Crystal record: Al3SbAs2 (Cmcm)

This crystal was derived from AlAs (P63/mmc) by replacing 33.3% of the As by Sb in an ordered pattern.

Structure relaxed by r2SCAN in the program VASP. Also run on that structure: the hybrid HSE06 (VASP). Relaxed separately: the machine-learned potential MACE-MPA-0.

Computing times, on virtual CPUs of a shared Intel Xeon server
Method | k-points | One run
r2SCAN (VASP) | 6×6×6 | 4.3 min on 2 CPUs
OFR2 (VASP) | 6×6×6 | 1.7 min on 2 CPUs
HSE06 (VASP) | 6×6×6 | 13 min on 16 CPUs
MACE-MPA-0 | n/a | under 1 s on 1 CPU
One run is the wall time to compute the 12-atom cell from scratch, at fixed geometry with those k-points, plus any analysis of its bands, orbitals and charges, which differs between methods. HSE06 (VASP) takes its exact exchange from every second k-point along each axis.

HSE06 tends to make a metal's bands too wide and its moments too large, so a GGA is often nearer to measurement. The density of states is a broadened average over interpolated bands, and can be 20% or more from the value at the Fermi level itself.

{"space_group": "Cmcm (No. 63)", "abc_angstrom": [11.691, 6.729, 6.059], "angles": [90, 90, 90], "sites": [["Al", "4a", 0, 0, 0], ["Al", "8e", 0.3125, 0, 0], ["Sb", "4c", 0, 0.3424, 0.25], ["As", "8g", 0.3354, 0.331, 0.25]]}

At 0 K, PBEsol in the program VASP finds no imaginary vibration at the zone centre. Its r2SCAN energy of mixing from AlAs and AlSb in the P63/mmc structure is +22 meV/atom.

Property | r2SCAN | HSE06 | MACE-MPA-0
Formation energy (eV/atom) | −0.181 | n/a | −0.137
Volume per atom (Å³) | 19.86 | n/a | 20.02
Bulk modulus (GPa) | 81 | n/a | 72
Density of states within 0.4 eV of E_F (states/eV per atom) | 0.27 | 0.23 | n/a
Shear modulus (GPa) | 32 | n/a | 29
Debye temperature from elasticity (K) | 316 | n/a | 299

It has no band gap in r2SCAN, and the states at the Fermi level are mainly As p and Sb p. It has none in HSE06 either.